Relaxed structures: SrZrO2S

In SrZrO2S, every S atom was replaced by Se or Te. Each began in the structure of SrZrO2S, and the atoms and the lattice relaxed within its symmetry.

SrZrO2S (P4mm), relaxed in PBEsol (VASP):
{"group": "P4mm", "cell": {"a": 3.982, "c": 5.701}, "sites": [["O", "2c", 0, 0.5, 0.2751], ["S", "1b", 0.5, 0.5, 0.8003], ["Sr", "1a", 0, 0, 0.9965], ["Zr", "1b", 0.5, 0.5, 0.3704]]}

SrZrO2S (P4mm), relaxed in LDA (GPAW):
{"group": "P4mm", "cell": {"a": 3.936, "c": 5.636}, "sites": [["O", "2c", 0, 0.5, 0.2746], ["S", "1b", 0.5, 0.5, 0.8015], ["Sr", "1a", 0, 0, 0.9966], ["Zr", "1b", 0.5, 0.5, 0.3699]]}

SrZrO2Se (P4mm), relaxed in PBEsol (VASP):
{"group": "P4mm", "cell": {"a": 4.002, "c": 5.971}, "sites": [["O", "2c", 0, 0.5, 0.274], ["Se", "1b", 0.5, 0.5, 0.7945], ["Sr", "1a", 0, 0, 0.0105], ["Zr", "1b", 0.5, 0.5, 0.3643]]}

SrZrO2Te (P4mm), relaxed in PBEsol (VASP):
{"group": "P4mm", "cell": {"a": 4.057, "c": 6.381}, "sites": [["O", "2c", 0, 0.5, 0.2735], ["Sr", "1a", 0, 0, 0.0335], ["Te", "1b", 0.5, 0.5, 0.7855], ["Zr", "1b", 0.5, 0.5, 0.3513]]}

SrZrO2Te (P4mm), relaxed in LDA (GPAW):
{"group": "P4mm", "cell": {"a": 4.01, "c": 6.312}, "sites": [["O", "2c", 0, 0.5, 0.2731], ["Sr", "1a", 0, 0, 0.034], ["Te", "1b", 0.5, 0.5, 0.7857], ["Zr", "1b", 0.5, 0.5, 0.3514]]}
